Relaxed structures: WIr2Pd

In strained WIr2Pd, one Pd atom in 9 was replaced by Ag or Pt. All runs used one cell of 36 atoms, in which the atoms and the lattice normal to the strained plane relaxed.

WIr2Pd (P-6m2), under +0.75% of biaxial strain in the (0001) plane, relaxed in PBEsol (VASP):
{"group": "P-6m2", "cell": {"a": 2.775, "c": 8.846}, "sites": [["Ir", "2i", "2/3", "1/3", 0.2407], ["Pd", "1b", 0, 0, 0.5], ["W", "1a", 0, 0, 0]]}

WIr2Pd (P-6m2), under +0.75% of biaxial strain in the (0001) plane, relaxed in LAK (VASP):
{"group": "P-6m2", "cell": {"a": 2.775, "c": 9.151}, "sites": [["Ir", "2i", "2/3", "1/3", 0.2332], ["Pd", "1b", 0, 0, 0.5], ["W", "1a", 0, 0, 0]]}

Ag substituting for Pd in WIr2Pd (P-6m2), under +0.75% of biaxial strain in the (0001) plane, 1 in 9, relaxed in PBEsol (VASP):
{"group": "P-6m2", "cell": {"a": 8.326, "c": 8.864}, "sites": [["Ag", "1b", 0, 0, 0.5], ["Ir", "6n", 0.222, 0.4441, 0.2404], ["Ir", "6n", 0.2238, 0.1119, 0.2391], ["Ir", "6n", 0.5556, 0.1113, 0.2405], ["Pd", "1d", "1/3", "2/3", 0.5], ["Pd", "1f", "2/3", "1/3", 0.5], ["Pd", "6m", 0.3346, 0, 0.5], ["W", "1a", 0, 0, 0], ["W", "1c", "1/3", "2/3", 0], ["W", "1e", "2/3", "1/3", 0], ["W", "6l", 0.0002, 0.3337, 0]]}

Pt substituting for Pd in WIr2Pd (P-6m2), under +0.75% of biaxial strain in the (0001) plane, 1 in 9, relaxed in PBEsol (VASP):
{"group": "P-6m2", "cell": {"a": 8.326, "c": 8.851}, "sites": [["Ir", "6n", 0.2224, 0.1112, 0.2411], ["Ir", "6n", 0.2226, 0.4453, 0.2404], ["Ir", "6n", 0.5555, 0.111, 0.2405], ["Pd", "1d", "1/3", "2/3", 0.5], ["Pd", "1f", "2/3", "1/3", 0.5], ["Pd", "6m", 0.0001, 0.3334, 0.5], ["Pt", "1b", 0, 0, 0.5], ["W", "1a", 0, 0, 0], ["W", "1c", "1/3", "2/3", 0], ["W", "1e", "2/3", "1/3", 0], ["W", "6l", 0.3334, 0.0001, 0]]}

Pt substituting for Pd in WIr2Pd (P-6m2), under +0.75% of biaxial strain in the (0001) plane, 1 in 9, relaxed in LAK (VASP):
{"group": "P-6m2", "cell": {"a": 8.326, "c": 9.149}, "sites": [["Ir", "6n", 0.2214, 0.1107, 0.2338], ["Ir", "6n", 0.2229, 0.4458, 0.2329], ["Ir", "6n", 0.5558, 0.1115, 0.233], ["Pd", "1d", "1/3", "2/3", 0.5], ["Pd", "1f", "2/3", "1/3", 0.5], ["Pd", "6m", 0.0001, 0.3333, 0.5], ["Pt", "1b", 0, 0, 0.5], ["W", "1a", 0, 0, 0], ["W", "1c", "1/3", "2/3", 0], ["W", "1e", "2/3", "1/3", 0], ["W", "6l", 0.3334, 0.0002, 0]]}
